Relaxed structures: Sc5PSe4

Hydrostatic pressure was applied to Sc5PSe4. The atoms and the lattice relaxed at each pressure.

Sc5PSe4 (I4/m), relaxed in r2SCAN (VASP):
{"group": "I4/m", "cell": {"a": 8.635, "c": 5.428}, "sites": [["P", "2b", 0, 0, 0.5], ["Sc", "2a", 0, 0, 0], ["Sc", "8h", 0.093, 0.723, 0.5], ["Se", "8h", 0.0954, 0.6968, 0]]}

Sc5PSe4 (I4/m), relaxed in PBEsol (VASP):
{"group": "I4/m", "cell": {"a": 8.514, "c": 5.364}, "sites": [["P", "2b", 0, 0, 0.5], ["Sc", "2a", 0, 0, 0], ["Sc", "8h", 0.0955, 0.7197, 0.5], ["Se", "8h", 0.0948, 0.6964, 0]]}

Sc5PSe4 (I4/m), relaxed in SG4 (VASP):
{"group": "I4/m", "cell": {"a": 8.5, "c": 5.356}, "sites": [["P", "2b", 0, 0, 0.5], ["Sc", "2a", 0, 0, 0], ["Sc", "8h", 0.0962, 0.7194, 0.5], ["Se", "8h", 0.0944, 0.6961, 0]]}

Sc5PSe4 (I4/m), at 2 GPa, relaxed in r2SCAN (VASP):
{"group": "I4/m", "cell": {"a": 8.567, "c": 5.391}, "sites": [["P", "2b", 0, 0, 0.5], ["Sc", "2a", 0, 0, 0], ["Sc", "8h", 0.0937, 0.7218, 0.5], ["Se", "8h", 0.0951, 0.6967, 0]]}

Sc5PSe4 (I4/m), at 2 GPa, relaxed in PBEsol (VASP):
{"group": "I4/m", "cell": {"a": 8.452, "c": 5.328}, "sites": [["P", "2b", 0, 0, 0.5], ["Sc", "2a", 0, 0, 0], ["Sc", "8h", 0.0962, 0.7189, 0.5], ["Se", "8h", 0.0945, 0.6963, 0]]}

Sc5PSe4 (I4/m), at 2 GPa, relaxed in SG4 (VASP):
{"group": "I4/m", "cell": {"a": 8.438, "c": 5.321}, "sites": [["P", "2b", 0, 0, 0.5], ["Sc", "2a", 0, 0, 0], ["Sc", "8h", 0.0969, 0.7184, 0.5], ["Se", "8h", 0.0943, 0.696, 0]]}

Sc5PSe4 (I4/m), at 4 GPa, relaxed in r2SCAN (VASP):
{"group": "I4/m", "cell": {"a": 8.506, "c": 5.358}, "sites": [["P", "2b", 0, 0, 0.5], ["Sc", "2a", 0, 0, 0], ["Sc", "8h", 0.0945, 0.7207, 0.5], ["Se", "8h", 0.0948, 0.6966, 0]]}

Sc5PSe4 (I4/m), at 4 GPa, relaxed in PBEsol (VASP):
{"group": "I4/m", "cell": {"a": 8.395, "c": 5.296}, "sites": [["P", "2b", 0, 0, 0.5], ["Sc", "2a", 0, 0, 0], ["Sc", "8h", 0.0968, 0.718, 0.5], ["Se", "8h", 0.0944, 0.6962, 0]]}

Sc5PSe4 (I4/m), at 4 GPa, relaxed in SG4 (VASP):
{"group": "I4/m", "cell": {"a": 8.383, "c": 5.289}, "sites": [["P", "2b", 0, 0, 0.5], ["Sc", "2a", 0, 0, 0], ["Sc", "8h", 0.0974, 0.7176, 0.5], ["Se", "8h", 0.0942, 0.6959, 0]]}

Sc5PSe4 (I4/m), at 8 GPa, relaxed in r2SCAN (VASP):
{"group": "I4/m", "cell": {"a": 8.4, "c": 5.299}, "sites": [["P", "2b", 0, 0, 0.5], ["Sc", "2a", 0, 0, 0], ["Sc", "8h", 0.0957, 0.719, 0.5], ["Se", "8h", 0.0945, 0.6964, 0]]}

Sc5PSe4 (I4/m), at 8 GPa, relaxed in PBEsol (VASP):
{"group": "I4/m", "cell": {"a": 8.297, "c": 5.237}, "sites": [["P", "2b", 0, 0, 0.5], ["Sc", "2a", 0, 0, 0], ["Sc", "8h", 0.0976, 0.7167, 0.5], ["Se", "8h", 0.0943, 0.6961, 0]]}

Sc5PSe4 (I4/m), at 8 GPa, relaxed in SG4 (VASP):
{"group": "I4/m", "cell": {"a": 8.286, "c": 5.231}, "sites": [["P", "2b", 0, 0, 0.5], ["Sc", "2a", 0, 0, 0], ["Sc", "8h", 0.0981, 0.7165, 0.5], ["Se", "8h", 0.0941, 0.6958, 0]]}
